Relaxed structures: BaPt2Zn2

In BaPt2Zn2, every Zn atom was replaced by Al, Cu or In. Each began in the structure of BaPt2Zn2, and the atoms and the lattice relaxed within its symmetry.

BaPt2Zn2 (I4/mmm), relaxed in optPBE-vdW (VASP):
{"group": "I4/mmm", "cell": {"a": 4.419, "c": 11.15}, "sites": [["Ba", "2a", 0, 0, 0], ["Pt", "4e", 0, 0, 0.3777], ["Zn", "4d", 0, 0.5, 0.25]]}

BaPt2Zn2 (I4/mmm), relaxed in AM05 (VASP):
{"group": "I4/mmm", "cell": {"a": 4.322, "c": 10.919}, "sites": [["Ba", "2a", 0, 0, 0], ["Pt", "4e", 0, 0, 0.3781], ["Zn", "4d", 0, 0.5, 0.25]]}

BaPt2Al2 (I4/mmm), relaxed in optPBE-vdW (VASP):
{"group": "I4/mmm", "cell": {"a": 4.284, "c": 12.065}, "sites": [["Al", "4d", 0, 0.5, 0.25], ["Ba", "2a", 0, 0, 0], ["Pt", "4e", 0, 0, 0.3628]]}

BaPt2Al2 (I4/mmm), relaxed in AM05 (VASP):
{"group": "I4/mmm", "cell": {"a": 4.24, "c": 11.498}, "sites": [["Al", "4d", 0, 0.5, 0.25], ["Ba", "2a", 0, 0, 0], ["Pt", "4e", 0, 0, 0.3696]]}

BaPt2Al2 (I4/mmm), relaxed in r2SCAN+SOC (our DFT code):
{"group": "I4/mmm", "cell": {"a": 4.241, "c": 11.935}, "sites": [["Al", "4d", 0, 0.5, 0.25], ["Ba", "2a", 0, 0, 0], ["Pt", "4e", 0, 0, 0.3637]]}

BaPt2Al2 (I4/mmm), relaxed in HSE06 (our DFT code):
{"group": "I4/mmm", "cell": {"a": 4.221, "c": 12.248}, "sites": [["Al", "4d", 0, 0.5, 0.25], ["Ba", "2a", 0, 0, 0], ["Pt", "4e", 0, 0, 0.3607]]}

BaPt2Al2 (I4/mmm), relaxed in HSE12 (our DFT code):
{"group": "I4/mmm", "cell": {"a": 4.212, "c": 12.305}, "sites": [["Al", "4d", 0, 0.5, 0.25], ["Ba", "2a", 0, 0, 0], ["Pt", "4e", 0, 0, 0.3602]]}

BaPt2Cu2 (I4/mmm), relaxed in PBEsol (our DFT code):
{"group": "I4/mmm", "cell": {"a": 4.265, "c": 10.578}, "sites": [["Ba", "2a", 0, 0, 0], ["Cu", "4d", 0, 0.5, 0.25], ["Pt", "4e", 0, 0, 0.3791]]}

BaPt2Cu2 (I4/mmm), relaxed in optPBE-vdW (VASP):
{"group": "I4/mmm", "cell": {"a": 4.379, "c": 10.757}, "sites": [["Ba", "2a", 0, 0, 0], ["Cu", "4d", 0, 0.5, 0.25], ["Pt", "4e", 0, 0, 0.3788]]}

BaPt2Cu2 (I4/mmm), relaxed in AM05 (VASP):
{"group": "I4/mmm", "cell": {"a": 4.269, "c": 10.58}, "sites": [["Ba", "2a", 0, 0, 0], ["Cu", "4d", 0, 0.5, 0.25], ["Pt", "4e", 0, 0, 0.3794]]}

BaPt2Cu2 (I4/mmm), relaxed in r2SCAN+SOC (our DFT code):
{"group": "I4/mmm", "cell": {"a": 4.347, "c": 10.483}, "sites": [["Ba", "2a", 0, 0, 0], ["Cu", "4d", 0, 0.5, 0.25], ["Pt", "4e", 0, 0, 0.3773]]}

BaPt2Cu2 (I4/mmm), relaxed in HSE06 (our DFT code):
{"group": "I4/mmm", "cell": {"a": 4.287, "c": 10.941}, "sites": [["Ba", "2a", 0, 0, 0], ["Cu", "4d", 0, 0.5, 0.25], ["Pt", "4e", 0, 0, 0.3816]]}

BaPt2Cu2 (I4/mmm), relaxed in HSE12 (our DFT code):
{"group": "I4/mmm", "cell": {"a": 4.275, "c": 11.009}, "sites": [["Ba", "2a", 0, 0, 0], ["Cu", "4d", 0, 0.5, 0.25], ["Pt", "4e", 0, 0, 0.382]]}

BaPt2In2 (I4/mmm), relaxed in r2SCAN (our DFT code):
{"group": "I4/mmm", "cell": {"a": 4.559, "c": 11.692}, "sites": [["Ba", "2a", 0, 0, 0], ["In", "4d", 0, 0.5, 0.25], ["Pt", "4e", 0, 0, 0.3843]]}

BaPt2In2 (I4/mmm), relaxed in PBEsol (our DFT code):
{"group": "I4/mmm", "cell": {"a": 4.509, "c": 11.623}, "sites": [["Ba", "2a", 0, 0, 0], ["In", "4d", 0, 0.5, 0.25], ["Pt", "4e", 0, 0, 0.3858]]}

BaPt2In2 (I4/mmm), relaxed in optPBE-vdW (VASP):
{"group": "I4/mmm", "cell": {"a": 4.595, "c": 11.923}, "sites": [["Ba", "2a", 0, 0, 0], ["In", "4d", 0, 0.5, 0.25], ["Pt", "4e", 0, 0, 0.3858]]}

BaPt2In2 (I4/mmm), relaxed in AM05 (VASP):
{"group": "I4/mmm", "cell": {"a": 4.511, "c": 11.629}, "sites": [["Ba", "2a", 0, 0, 0], ["In", "4d", 0, 0.5, 0.25], ["Pt", "4e", 0, 0, 0.386]]}

BaPt2In2 (I4/mmm), relaxed in r2SCAN+SOC (our DFT code):
{"group": "I4/mmm", "cell": {"a": 4.561, "c": 11.634}, "sites": [["Ba", "2a", 0, 0, 0], ["In", "4d", 0, 0.5, 0.25], ["Pt", "4e", 0, 0, 0.3848]]}

BaPt2In2 (I4/mmm), relaxed in HSE06 (our DFT code):
{"group": "I4/mmm", "cell": {"a": 4.564, "c": 11.707}, "sites": [["Ba", "2a", 0, 0, 0], ["In", "4d", 0, 0.5, 0.25], ["Pt", "4e", 0, 0, 0.3825]]}

BaPt2In2 (I4/mmm), relaxed in HSE12 (our DFT code):
{"group": "I4/mmm", "cell": {"a": 4.56, "c": 11.703}, "sites": [["Ba", "2a", 0, 0, 0], ["In", "4d", 0, 0.5, 0.25], ["Pt", "4e", 0, 0, 0.3821]]}

BaPt2Al2 (I4/mmm), held on the lattice of BaPt2Zn2, relaxed in r2SCAN (our DFT code):
{"group": "I4/mmm", "cell": {"a": 4.367, "c": 10.96}, "sites": [["Al", "4d", 0, 0.5, 0.25], ["Ba", "2a", 0, 0, 0], ["Pt", "4e", 0, 0, 0.3671]]}

BaPt2Al2 (I4/mmm), held on the lattice of BaPt2Zn2, relaxed in PBEsol (our DFT code):
{"group": "I4/mmm", "cell": {"a": 4.316, "c": 10.915}, "sites": [["Al", "4d", 0, 0.5, 0.25], ["Ba", "2a", 0, 0, 0], ["Pt", "4e", 0, 0, 0.3706]]}

BaPt2Al2 (I4/mmm), held on the lattice of BaPt2Zn2, relaxed in optPBE-vdW (VASP):
{"group": "I4/mmm", "cell": {"a": 4.419, "c": 11.15}, "sites": [["Al", "4d", 0, 0.5, 0.25], ["Ba", "2a", 0, 0, 0], ["Pt", "4e", 0, 0, 0.3654]]}

BaPt2Al2 (I4/mmm), held on the lattice of BaPt2Zn2, relaxed in AM05 (VASP):
{"group": "I4/mmm", "cell": {"a": 4.322, "c": 10.92}, "sites": [["Al", "4d", 0, 0.5, 0.25], ["Ba", "2a", 0, 0, 0], ["Pt", "4e", 0, 0, 0.3705]]}

BaPt2Al2 (I4/mmm), held on the lattice of BaPt2Zn2, relaxed in r2SCAN+SOC (our DFT code):
{"group": "I4/mmm", "cell": {"a": 4.37, "c": 10.914}, "sites": [["Al", "4d", 0, 0.5, 0.25], ["Ba", "2a", 0, 0, 0], ["Pt", "4e", 0, 0, 0.3681]]}

BaPt2Al2 (I4/mmm), held on the lattice of BaPt2Zn2, relaxed in HSE06 (our DFT code):
{"group": "I4/mmm", "cell": {"a": 4.374, "c": 11.091}, "sites": [["Al", "4d", 0, 0.5, 0.25], ["Ba", "2a", 0, 0, 0], ["Pt", "4e", 0, 0, 0.366]]}

BaPt2Al2 (I4/mmm), held on the lattice of BaPt2Zn2, relaxed in HSE12 (our DFT code):
{"group": "I4/mmm", "cell": {"a": 4.372, "c": 11.095}, "sites": [["Al", "4d", 0, 0.5, 0.25], ["Ba", "2a", 0, 0, 0], ["Pt", "4e", 0, 0, 0.3658]]}
